Relaxed structures: Cu2ZnSnS4

In Cu2ZnSnS4, every Zn atom was replaced by Mg or Hg. Each began in the structure of Cu2ZnSnS4, and the atoms and the lattice relaxed within its symmetry.

Cu2ZnSnS4 (I-42m), relaxed in AM05 (VASP):
{"group": "I-42m", "cell": {"a": 5.388, "c": 10.793}, "sites": [["Cu", "4d", 0, 0.5, 0.25], ["S", "8i", 0.2413, 0.2413, 0.8656], ["Sn", "2b", 0, 0, 0.5], ["Zn", "2a", 0, 0, 0]]}

Cu2ZnSnS4 (I-42m), relaxed in vdW-DF3-opt2 (Quantum ESPRESSO):
{"group": "I-42m", "cell": {"a": 5.419, "c": 10.859}, "sites": [["Cu", "4d", 0, 0.5, 0.25], ["S", "8i", 0.2407, 0.2407, 0.8655], ["Sn", "2b", 0, 0, 0.5], ["Zn", "2a", 0, 0, 0]]}

Cu2MgSnS4 (I-42m), relaxed in vdW-DF3-opt2 (Quantum ESPRESSO):
{"group": "I-42m", "cell": {"a": 5.529, "c": 10.832}, "sites": [["Cu", "4d", 0, 0.5, 0.25], ["Mg", "2a", 0, 0, 0], ["S", "8i", 0.2497, 0.2497, 0.8627], ["Sn", "2b", 0, 0, 0.5]]}

Cu2HgSnS4 (I-42m), relaxed in AM05 (VASP):
{"group": "I-42m", "cell": {"a": 5.554, "c": 10.917}, "sites": [["Cu", "4d", 0, 0.5, 0.25], ["Hg", "2a", 0, 0, 0], ["S", "8i", 0.2417, 0.2417, 0.3576], ["Sn", "2b", 0, 0, 0.5]]}

Cu2HgSnS4 (I-42m), relaxed in vdW-DF3-opt2 (Quantum ESPRESSO):
{"group": "I-42m", "cell": {"a": 5.595, "c": 10.968}, "sites": [["Cu", "4d", 0, 0.5, 0.25], ["Hg", "2a", 0, 0, 0], ["S", "8i", 0.2411, 0.2411, 0.3569], ["Sn", "2b", 0, 0, 0.5]]}
